Relaxed structures: GeSi4C4Sn

One point defect at a time was put into GeSi4C4Sn: Si vacancy; Si-on-Sn antisite. The perfect cell has 40 atoms. Its lattice was held, and the atoms relaxed.

GeSi4C4Sn (I-4), relaxed in HSE06:
{"group": "I-4", "cell": {"a": 7.411, "c": 4.748}, "sites": [["C", "8g", 0.1067, 0.7909, 0.2845], ["Ge", "2d", 0, 0.5, 0.75], ["Si", "8g", 0.1138, 0.2833, 0.459], ["Sn", "2a", 0, 0, 0]]}

GeSi4C4Sn (I-4), relaxed in r2SCAN+rVV10:
{"group": "I-4", "cell": {"a": 7.417, "c": 4.75}, "sites": [["C", "8g", 0.107, 0.7903, 0.2851], ["Ge", "2d", 0, 0.5, 0.75], ["Si", "8g", 0.1135, 0.2837, 0.4596], ["Sn", "2a", 0, 0, 0]]}

A neutral Si vacancy in GeSi4C4Sn (I-4), 40-atom cell, relaxed in HSE06:
39
Lattice="0 -7.4111 -4.7479 -7.4111 0 -4.7479 7.4111 0 -4.7479" pbc="T T T"
Si 2.03 -6.562 -12.043
Si -0.899 -5.339 -11.714
C 0.75 -5.83 -10.844
C -2.274 -4.65 -10.588
Si 1.635 -4.506 -9.698
Si -1.676 -2.994 -9.707
Sn -0.023 -0.074 -9.521
Si 4.565 -5.812 -9.384
Ge -3.075 -6.193 -9.333
C -4.603 -5.274 -8.452
C 2.942 -5.3 -8.532
C -2.979 -2.197 -8.536
Ge -0.024 -3.751 -8.34
C 5.828 -6.631 -8.205
C 1.528 -0.777 -8.158
C -1.517 -6.74 -8.115
Si 2.334 -6.759 -7.396
Si -2.372 -0.74 -7.403
Sn -3.686 -3.749 -7.173
Sn 3.643 -3.739 -7.181
Si -0.766 -5.413 -6.977
Si 0.731 -2.085 -6.986
C -0.976 -1.472 -6.152
C 0.946 -6.013 -6.143
C 6.615 -1.669 -6.095
Ge 3.684 -0.037 -5.975
C -2.102 -4.528 -5.835
C 2.063 -2.956 -5.842
C -5.161 -2.789 -5.788
Si 1.57 -4.612 -4.987
Si -1.628 -2.859 -4.992
Sn -0.011 -0.009 -4.762
Si 2.811 -1.679 -4.636
Si -4.447 -1.428 -4.531
C -2.911 -2.171 -3.745
Ge -0.027 -3.734 -3.604
C 1.55 -0.864 -3.455
Si -2.074 -0.928 -2.544
Si 0.862 -2.143 -2.205

A neutral Si vacancy in GeSi4C4Sn (I-4), 40-atom cell, relaxed in PBEsol:
39
Lattice="0 -7.4144 -4.752 -7.4144 0 -4.752 7.4144 0 -4.752" pbc="T T T"
Si 2.032 -6.564 -12.059
Si -0.899 -5.342 -11.721
C 0.753 -5.83 -10.857
C -2.271 -4.648 -10.594
Si 1.635 -4.511 -9.709
Si -1.677 -2.993 -9.715
Sn -0.029 -0.073 -9.528
Ge -3.072 -6.192 -9.358
Si 4.567 -5.816 -9.386
C -4.605 -5.278 -8.468
C 2.94 -5.304 -8.539
C -2.976 -2.196 -8.542
Ge -0.024 -3.753 -8.346
C 5.825 -6.636 -8.201
C 1.534 -0.78 -8.169
C -1.52 -6.74 -8.122
Si 2.321 -6.748 -7.392
Si -2.364 -0.754 -7.394
Sn -3.688 -3.756 -7.18
Sn 3.644 -3.734 -7.188
Si -0.771 -5.415 -6.981
Si 0.736 -2.085 -6.991
C 0.942 -6.01 -6.152
C -0.971 -1.479 -6.162
C 6.615 -1.674 -6.103
Ge 3.685 -0.037 -5.981
C -2.1 -4.534 -5.836
C 2.061 -2.952 -5.843
C -5.168 -2.794 -5.789
Si 1.57 -4.612 -4.995
Si -1.627 -2.862 -5
Sn -0.006 -0.01 -4.765
Si 2.812 -1.678 -4.634
Si -4.454 -1.438 -4.548
C -2.91 -2.167 -3.758
Ge -0.027 -3.735 -3.606
C 1.556 -0.862 -3.447
Si -2.075 -0.929 -2.551
Si 0.862 -2.144 -2.203

A neutral Si vacancy in GeSi4C4Sn (I-4), 40-atom cell, relaxed in r2SCAN:
39
Lattice="0 -7.4288 -4.7561 -7.4288 0 -4.7561 7.4288 0 -4.7561" pbc="T T T"
Si 2.042 -6.583 -12.063
Si -0.895 -5.35 -11.739
C 0.755 -5.846 -10.868
C -2.263 -4.651 -10.608
Si 1.631 -4.522 -9.712
Si -1.672 -2.997 -9.721
Sn -0.023 -0.07 -9.538
Ge -3.077 -6.201 -9.36
Si 4.57 -5.832 -9.4
C -2.981 -2.2 -8.553
C -4.615 -5.292 -8.47
C 2.945 -5.315 -8.548
Ge -0.024 -3.76 -8.354
C 5.835 -6.647 -8.213
C 1.536 -0.783 -8.172
C -1.521 -6.752 -8.124
Si 2.322 -6.764 -7.402
Si -2.362 -0.753 -7.409
Sn -3.698 -3.759 -7.186
Sn 3.655 -3.748 -7.192
Si -0.773 -5.419 -6.992
Si 0.737 -2.098 -7.001
C 0.941 -6.012 -6.153
C -0.971 -1.49 -6.164
C 6.627 -1.671 -6.11
Ge 3.693 -0.037 -5.985
C -2.109 -4.543 -5.84
C 2.07 -2.959 -5.846
C -5.187 -2.802 -5.797
Si 1.573 -4.616 -4.99
Si -1.631 -2.873 -4.997
Sn -0.012 -0.012 -4.771
Si 2.824 -1.676 -4.644
Si -4.466 -1.449 -4.544
C -2.917 -2.168 -3.758
Ge -0.027 -3.742 -3.61
C 1.56 -0.864 -3.456
Si -2.084 -0.923 -2.547
Si 0.858 -2.149 -2.213

A neutral Si vacancy in GeSi4C4Sn (I-4), 40-atom cell, relaxed in r2SCAN+rVV10:
39
Lattice="0 -7.417 -4.7498 -7.417 0 -4.7498 7.417 0 -4.7498" pbc="T T T"
Si 2.038 -6.571 -12.048
Si -0.895 -5.341 -11.722
C 0.754 -5.834 -10.853
C -2.263 -4.646 -10.593
Si 1.63 -4.514 -9.699
Si -1.671 -2.993 -9.707
Sn -0.024 -0.071 -9.525
Si 4.564 -5.822 -9.388
Ge -3.072 -6.194 -9.35
C -4.607 -5.283 -8.46
C 2.941 -5.308 -8.536
C -2.977 -2.196 -8.541
Ge -0.024 -3.754 -8.342
C 5.827 -6.636 -8.201
C 1.533 -0.781 -8.161
C -1.518 -6.742 -8.113
Si 2.323 -6.757 -7.39
Si -2.361 -0.749 -7.398
Sn -3.69 -3.755 -7.177
Sn 3.648 -3.74 -7.183
Si -0.77 -5.411 -6.982
Si 0.735 -2.093 -6.991
C -0.971 -1.485 -6.156
C 0.942 -6.005 -6.146
C 6.616 -1.671 -6.102
Ge 3.687 -0.037 -5.977
C -2.104 -4.536 -5.832
C 2.065 -2.954 -5.839
C -5.177 -2.797 -5.789
Si 1.571 -4.611 -4.985
Si -1.628 -2.866 -4.991
Sn -0.011 -0.011 -4.764
Si 2.817 -1.675 -4.638
Si -4.459 -1.441 -4.54
C -2.913 -2.164 -3.754
Ge -0.027 -3.736 -3.606
C 1.557 -0.864 -3.451
Si -2.081 -0.923 -2.544
Si 0.857 -2.147 -2.209

A neutral Si-on-Sn antisite in GeSi4C4Sn (I-4), 40-atom cell, relaxed in HSE06:
{"group": "I-4", "cell": {"a": 10.481, "c": 9.496}, "sites": [["C", "8g", 0.0457, 0.8563, 0.873], ["C", "8g", 0.0505, 0.343, 0.1068], ["C", "8g", 0.0508, 0.8418, 0.3569], ["C", "8g", 0.0531, 0.3407, 0.6107], ["Ge", "8g", 0.246, 0.7529, 0.6281], ["Si", "2a", 0, 0, 0], ["Si", "8g", 0.0819, 0.1953, 0.2235], ["Si", "8g", 0.0832, 0.6984, 0.4801], ["Si", "8g", 0.0849, 0.1954, 0.7344], ["Si", "8g", 0.0861, 0.7012, 0.9816], ["Sn", "2b", 0, 0, 0.5], ["Sn", "2c", 0, 0.5, 0.25], ["Sn", "2d", 0, 0.5, 0.75]]}

A neutral Si-on-Sn antisite in GeSi4C4Sn (I-4), 40-atom cell, relaxed in PBEsol:
{"group": "I-4", "cell": {"a": 10.485, "c": 9.504}, "sites": [["C", "8g", 0.0455, 0.8564, 0.8732], ["C", "8g", 0.0506, 0.3428, 0.1063], ["C", "8g", 0.0508, 0.8416, 0.3565], ["C", "8g", 0.0533, 0.3403, 0.6105], ["Ge", "8g", 0.2459, 0.753, 0.6282], ["Si", "2a", 0, 0, 0], ["Si", "8g", 0.0817, 0.1953, 0.2231], ["Si", "8g", 0.0828, 0.6985, 0.4799], ["Si", "8g", 0.0845, 0.1955, 0.7345], ["Si", "8g", 0.086, 0.7014, 0.9812], ["Sn", "2b", 0, 0, 0.5], ["Sn", "2c", 0, 0.5, 0.25], ["Sn", "2d", 0, 0.5, 0.75]]}

A neutral Si-on-Sn antisite in GeSi4C4Sn (I-4), 40-atom cell, relaxed in r2SCAN:
{"group": "I-4", "cell": {"a": 10.506, "c": 9.512}, "sites": [["C", "8g", 0.0459, 0.8562, 0.873], ["C", "8g", 0.0507, 0.3425, 0.1065], ["C", "8g", 0.0509, 0.8413, 0.3566], ["C", "8g", 0.0532, 0.3402, 0.6104], ["Ge", "8g", 0.2461, 0.7528, 0.6281], ["Si", "2a", 0, 0, 0], ["Si", "8g", 0.0824, 0.1954, 0.224], ["Si", "8g", 0.0836, 0.6983, 0.4805], ["Si", "8g", 0.0854, 0.1954, 0.7348], ["Si", "8g", 0.0865, 0.7012, 0.9821], ["Sn", "2b", 0, 0, 0.5], ["Sn", "2c", 0, 0.5, 0.25], ["Sn", "2d", 0, 0.5, 0.75]]}

A neutral Si-on-Sn antisite in GeSi4C4Sn (I-4), 40-atom cell, relaxed in r2SCAN+rVV10:
{"group": "I-4", "cell": {"a": 10.489, "c": 9.5}, "sites": [["C", "8g", 0.0459, 0.8562, 0.873], ["C", "8g", 0.0507, 0.3425, 0.1065], ["C", "8g", 0.0509, 0.8413, 0.3566], ["C", "8g", 0.0532, 0.3402, 0.6104], ["Ge", "8g", 0.246, 0.7528, 0.6281], ["Si", "2a", 0, 0, 0], ["Si", "8g", 0.0824, 0.1954, 0.2239], ["Si", "8g", 0.0835, 0.6984, 0.4804], ["Si", "8g", 0.0853, 0.1954, 0.7347], ["Si", "8g", 0.0864, 0.7013, 0.982], ["Sn", "2b", 0, 0, 0.5], ["Sn", "2c", 0, 0.5, 0.25], ["Sn", "2d", 0, 0.5, 0.75]]}
